Relaxed structures: Cs2NaLaCl6

In Cs2NaLaCl6 at 8 GPa, every La atom was replaced by Sc, Y, In or Bi. Each began in the structure of Cs2NaLaCl6, and the atoms and the lattice relaxed at 8 GPa within its symmetry.

Cs2NaLaCl6 (P4/mmm), at 8 GPa, relaxed in LDA (CP2K):
{"group": "P4/mmm", "cell": {"a": 7.052, "c": 5.16}, "sites": [["Cl", "1b", 0, 0, 0.5], ["Cl", "1d", 0.5, 0.5, 0.5], ["Cl", "4j", 0.2405, 0.2405, 0], ["Cs", "2e", 0, 0.5, 0.5], ["La", "1c", 0.5, 0.5, 0], ["Na", "1a", 0, 0, 0]]}

Cs2NaScCl6 (P4/mmm), at 8 GPa, relaxed in r2SCAN (VASP):
{"group": "P4/mmm", "cell": {"a": 6.942, "c": 4.942}, "sites": [["Cl", "1b", 0, 0, 0.5], ["Cl", "1d", 0.5, 0.5, 0.5], ["Cl", "4j", 0.2575, 0.2575, 0], ["Cs", "2e", 0, 0.5, 0.5], ["Na", "1a", 0, 0, 0], ["Sc", "1c", 0.5, 0.5, 0]]}

Cs2NaScCl6 (P4/mmm), at 8 GPa, relaxed in PBEsol (GPAW):
{"group": "P4/mmm", "cell": {"a": 6.877, "c": 4.886}, "sites": [["Cl", "1b", 0, 0, 0.5], ["Cl", "1d", 0.5, 0.5, 0.5], ["Cl", "4j", 0.2576, 0.2576, 0], ["Cs", "2e", 0, 0.5, 0.5], ["Na", "1a", 0, 0, 0], ["Sc", "1c", 0.5, 0.5, 0]]}

Cs2NaScCl6 (P4/mmm), at 8 GPa, relaxed in LDA (CP2K):
{"group": "P4/mmm", "cell": {"a": 6.802, "c": 4.839}, "sites": [["Cl", "1b", 0, 0, 0.5], ["Cl", "1d", 0.5, 0.5, 0.5], ["Cl", "4j", 0.2568, 0.2568, 0], ["Cs", "2e", 0, 0.5, 0.5], ["Na", "1a", 0, 0, 0], ["Sc", "1c", 0.5, 0.5, 0]]}

Cs2NaYCl6 (P4/mmm), at 8 GPa, relaxed in r2SCAN (VASP):
{"group": "P4/mmm", "cell": {"a": 7.061, "c": 5.074}, "sites": [["Cl", "1b", 0, 0, 0.5], ["Cl", "1d", 0.5, 0.5, 0.5], ["Cl", "4j", 0.2493, 0.2493, 0], ["Cs", "2e", 0, 0.5, 0.5], ["Na", "1a", 0, 0, 0], ["Y", "1c", 0.5, 0.5, 0]]}

Cs2NaYCl6 (P4/mmm), at 8 GPa, relaxed in PBEsol (GPAW):
{"group": "P4/mmm", "cell": {"a": 6.999, "c": 5.018}, "sites": [["Cl", "1b", 0, 0, 0.5], ["Cl", "1d", 0.5, 0.5, 0.5], ["Cl", "4j", 0.2495, 0.2495, 0], ["Cs", "2e", 0, 0.5, 0.5], ["Na", "1a", 0, 0, 0], ["Y", "1c", 0.5, 0.5, 0]]}

Cs2NaYCl6 (P4/mmm), at 8 GPa, relaxed in LDA (CP2K):
{"group": "P4/mmm", "cell": {"a": 6.92, "c": 4.967}, "sites": [["Cl", "1b", 0, 0, 0.5], ["Cl", "1d", 0.5, 0.5, 0.5], ["Cl", "4j", 0.2488, 0.2488, 0], ["Cs", "2e", 0, 0.5, 0.5], ["Na", "1a", 0, 0, 0], ["Y", "1c", 0.5, 0.5, 0]]}

Cs2NaInCl6 (P4/mmm), at 8 GPa, relaxed in r2SCAN (VASP):
{"group": "P4/mmm", "cell": {"a": 6.958, "c": 5.009}, "sites": [["Cl", "1b", 0, 0, 0.5], ["Cl", "1d", 0.5, 0.5, 0.5], ["Cl", "4j", 0.2553, 0.2553, 0], ["Cs", "2e", 0, 0.5, 0.5], ["In", "1c", 0.5, 0.5, 0], ["Na", "1a", 0, 0, 0]]}

Cs2NaInCl6 (P4/mmm), at 8 GPa, relaxed in PBEsol (GPAW):
{"group": "P4/mmm", "cell": {"a": 6.902, "c": 4.961}, "sites": [["Cl", "1b", 0, 0, 0.5], ["Cl", "1d", 0.5, 0.5, 0.5], ["Cl", "4j", 0.2548, 0.2548, 0], ["Cs", "2e", 0, 0.5, 0.5], ["In", "1c", 0.5, 0.5, 0], ["Na", "1a", 0, 0, 0]]}

Cs2NaInCl6 (P4/mmm), at 8 GPa, relaxed in LDA (CP2K):
{"group": "P4/mmm", "cell": {"a": 6.839, "c": 4.918}, "sites": [["Cl", "1b", 0, 0, 0.5], ["Cl", "1d", 0.5, 0.5, 0.5], ["Cl", "4j", 0.2535, 0.2535, 0], ["Cs", "2e", 0, 0.5, 0.5], ["In", "1c", 0.5, 0.5, 0], ["Na", "1a", 0, 0, 0]]}

Cs2NaBiCl6 (P4/mmm), at 8 GPa, relaxed in r2SCAN (VASP):
{"group": "P4/mmm", "cell": {"a": 7.133, "c": 5.138}, "sites": [["Bi", "1c", 0.5, 0.5, 0], ["Cl", "1b", 0, 0, 0.5], ["Cl", "1d", 0.5, 0.5, 0.5], ["Cl", "4j", 0.2449, 0.2449, 0], ["Cs", "2e", 0, 0.5, 0.5], ["Na", "1a", 0, 0, 0]]}

Cs2NaBiCl6 (P4/mmm), at 8 GPa, relaxed in PBEsol (GPAW):
{"group": "P4/mmm", "cell": {"a": 7.079, "c": 5.094}, "sites": [["Bi", "1c", 0.5, 0.5, 0], ["Cl", "1b", 0, 0, 0.5], ["Cl", "1d", 0.5, 0.5, 0.5], ["Cl", "4j", 0.2447, 0.2447, 0], ["Cs", "2e", 0, 0.5, 0.5], ["Na", "1a", 0, 0, 0]]}

Cs2NaBiCl6 (P4/mmm), at 8 GPa, relaxed in LDA (CP2K):
{"group": "P4/mmm", "cell": {"a": 7.009, "c": 5.058}, "sites": [["Bi", "1c", 0.5, 0.5, 0], ["Cl", "1b", 0, 0, 0.5], ["Cl", "1d", 0.5, 0.5, 0.5], ["Cl", "4j", 0.2432, 0.2432, 0], ["Cs", "2e", 0, 0.5, 0.5], ["Na", "1a", 0, 0, 0]]}
